Computed properties of MoWSb2 (P-3m1)

MoWSb2 was modelled from CrWSb2 (P-3m1; itself made from CrSb by substitution) by replacing Cr by Mo.

Method
Structure relaxed by PBE in the program VASP. Also run on that structure: r2SCAN (VASP). Relaxed separately: the machine-learned potential MACE-MPA-0.

Computing times, on virtual CPUs of a shared server
Method | k-points | One run
PBE (VASP) | 10×10×6 | 2.1 min on 2 CPUs
r2SCAN (VASP) | 10×10×6 | 7 min on 1 CPU
MACE-MPA-0 | n/a | under 1 s on 1 CPU
One run is the wall time to compute the 4-atom cell from scratch, at fixed geometry with those k-points, plus any analysis of its bands, orbitals and charges, which differs between methods.

The cell's proportions changed by 23% as it relaxed. A machine-learned potential finds that this structure, once disturbed, distorts and gains at least 199 meV per atom. The density of states is a broadened average over interpolated bands, and can be 20% or more from the value at the Fermi level itself. The Fermi velocity is from interpolated bands, which at times puts it 10 to 20% too low. The spins were started parallel, and another order may lie lower.

Structure
data_MoWSb2
_symmetry_space_group_name_H-M 'P-3m1'
_symmetry_Int_Tables_number 164
_cell_length_a 4.377
_cell_length_b 4.377
_cell_length_c 5.241
_cell_angle_alpha 90
_cell_angle_beta 90
_cell_angle_gamma 120
loop_
_atom_site_label
_atom_site_fract_x
_atom_site_fract_y
_atom_site_fract_z
Mo1 0 0 0
Sb1 0.6667 0.3333 0.2512
W1 0 0 0.5

Properties
Property | PBE | MACE-MPA-0 | r2SCAN
Formation energy (eV/atom) | 0.452 | 0.562 | n/a
Volume per atom (Å³) | 21.74 | 21.64 | n/a
Density of states at E_F (states/eV per atom) | 0.53 | n/a | 0.31
Mean Fermi velocity (10⁵ m/s) | 3.8 | n/a | 4.0

It has no band gap in PBE, and the states at the Fermi level are mainly Mo d and W d. In ABINIT, PBE gives a density of states at E_F of 0.47 states/eV per atom. With 13×13×8 k-points in place of 10×10×6, PBE gives a density of states at E_F of 0.48 states/eV per atom and a mean Fermi velocity of 4.2 × 10⁵ m/s.

Stability
At 0 K, MACE-MPA-0 finds it unstable, with imaginary vibration in a supercell of 32 atoms (down to 50i cm⁻¹). In PBE it is unstable against its elements.